Crystal record: Cu2Ga3AlO8 (R-3m)

Cu2Ga3AlO8 was modelled from Cd2Ga3AlO8 (R-3m; itself made from CdGa2O4 by substitution) by replacing Cd by Cu.

Structure relaxed by PBEsol in the program VASP. Relaxed separately: the machine-learned potential MACE-MPA-0.

Computing times, on virtual CPUs of a shared server
Method | k-points | One run
PBEsol (VASP) | 7×7×7 | 2.5 min on 6 CPUs
MACE-MPA-0 | n/a | under 1 s on 1 CPU
One run is the wall time to compute the 14-atom cell from scratch, at fixed geometry with those k-points, plus any analysis of its bands, orbitals and charges, which differs between methods.

The density of states is a broadened average over interpolated bands, and can be 20% or more from the value at the Fermi level itself. The orbitals' densities at the program's own Fermi level add up to more than the PBEsol density of states. Two such values in three are over 10% too low, and some by half. PBEsol often misses the gap of magnetic compounds like this one. Bulk Cu2Ga3AlO8 was computed with parallel spins. At its relaxed geometry under PBEsol, one antiparallel start ends about 25 meV per magnetic atom higher, and no other order was tried.

Trigonal, R-3m (No. 166, hexagonal axes), with a = 5.887 Å, c = 14.148 Å
O 18h (0.1851, 0.3701, 0.0824), 6c (0, 0, 0.2601)
Al 3b (0, 0, 1/2)
Ga 9e (0, 1/2, 0)
Cu 6c (0, 0, 0.1221)

At 0 K, MACE-MPA-0 finds no imaginary vibration at the zone centre.

Property | PBEsol | MACE-MPA-0
Formation energy (eV/atom) | −1.724 | −1.780
Spin moment per atom (μB) | 0.14 | n/a
Volume per atom (Å³) | 10.11 | 10.46
Bulk modulus (GPa) | n/a | 152
Density of states within 0.4 eV of E_F (states/eV per atom) | 0.45 | n/a

It has no band gap in PBEsol, and the states at the Fermi level are mainly Cu d and O p.